Relaxed structures: SnPb5Si2

In SnPb5Si2, a fraction x of the Si atoms was replaced by C. Every composition used one cell of 8 atoms with 2 of these sites, and the atoms and the lattice relaxed.

SnPb5Si2 (I-4), relaxed in HSE06 (our DFT code):
{"group": "I-4", "cell": {"a": 6.526, "c": 12.921}, "sites": [["Pb", "2d", 0, 0.5, 0.75], ["Pb", "8g", 0.2175, 0.7463, 0.1236], ["Si", "2a", 0, 0, 0], ["Si", "2c", 0, 0.5, 0.25], ["Sn", "2b", 0, 0, 0.5]]}

SnPb5Si2 (I-4), relaxed in HSE12s (our DFT code):
{"group": "I-4", "cell": {"a": 6.518, "c": 12.91}, "sites": [["Pb", "2d", 0, 0.5, 0.75], ["Pb", "8g", 0.2175, 0.7463, 0.1236], ["Si", "2a", 0, 0, 0], ["Si", "2c", 0, 0.5, 0.25], ["Sn", "2b", 0, 0, 0.5]]}

SnPb5Si2 (I-4), relaxed in vdW-DF-cx (SIESTA):
{"group": "I-4", "cell": {"a": 6.581, "c": 13.033}, "sites": [["Pb", "2d", 0, 0.5, 0.75], ["Pb", "8g", 0.2176, 0.7463, 0.1236], ["Si", "2a", 0, 0, 0], ["Si", "2c", 0, 0.5, 0.25], ["Sn", "2b", 0, 0, 0.5]]}

SnPb5SiC (I-4), relaxed in PBEsol (our DFT code):
{"group": "I-4", "cell": {"a": 6.341, "c": 12.208}, "sites": [["C", "2a", 0, 0, 0], ["Pb", "2d", 0, 0.5, 0.75], ["Pb", "8g", 0.1898, 0.7748, 0.1134], ["Si", "2c", 0, 0.5, 0.25], ["Sn", "2b", 0, 0, 0.5]]}

SnPb5SiC (I-4), relaxed in HSE06 (our DFT code):
{"group": "I-4", "cell": {"a": 6.342, "c": 12.244}, "sites": [["C", "2a", 0, 0, 0], ["Pb", "2d", 0, 0.5, 0.75], ["Pb", "8g", 0.1905, 0.7752, 0.1137], ["Si", "2c", 0, 0.5, 0.25], ["Sn", "2b", 0, 0, 0.5]]}

SnPb5SiC (I-4), relaxed in HSE12s (our DFT code):
{"group": "I-4", "cell": {"a": 6.332, "c": 12.228}, "sites": [["C", "2a", 0, 0, 0], ["Pb", "2d", 0, 0.5, 0.75], ["Pb", "8g", 0.1904, 0.7754, 0.1137], ["Si", "2c", 0, 0.5, 0.25], ["Sn", "2b", 0, 0, 0.5]]}

SnPb5SiC (I-4), relaxed in vdW-DF-cx (SIESTA):
{"group": "I-4", "cell": {"a": 6.416, "c": 12.361}, "sites": [["C", "2a", 0, 0, 0], ["Pb", "2d", 0, 0.5, 0.75], ["Pb", "8g", 0.1914, 0.7739, 0.1139], ["Si", "2c", 0, 0.5, 0.25], ["Sn", "2b", 0, 0, 0.5]]}

SnPb5C2 (I-4), unstable to distortion according to a learned potential, relaxed in PBEsol (our DFT code):
{"group": "I-4", "cell": {"a": 6.235, "c": 11.202}, "sites": [["C", "2a", 0, 0, 0], ["C", "2c", 0, 0.5, 0.25], ["Pb", "2d", 0, 0.5, 0.75], ["Pb", "8g", 0.1656, 0.747, 0.1239], ["Sn", "2b", 0, 0, 0.5]]}

SnPb5C2 (I-4), unstable to distortion according to a learned potential, relaxed in HSE06 (our DFT code):
{"group": "I-4", "cell": {"a": 6.199, "c": 11.356}, "sites": [["C", "2a", 0, 0, 0], ["C", "2c", 0, 0.5, 0.25], ["Pb", "2d", 0, 0.5, 0.75], ["Pb", "8g", 0.1668, 0.7472, 0.124], ["Sn", "2b", 0, 0, 0.5]]}

SnPb5C2 (I-4), unstable to distortion according to a learned potential, relaxed in HSE12s (our DFT code):
{"group": "I-4", "cell": {"a": 6.184, "c": 11.348}, "sites": [["C", "2a", 0, 0, 0], ["C", "2c", 0, 0.5, 0.25], ["Pb", "2d", 0, 0.5, 0.75], ["Pb", "8g", 0.1667, 0.7472, 0.1239], ["Sn", "2b", 0, 0, 0.5]]}
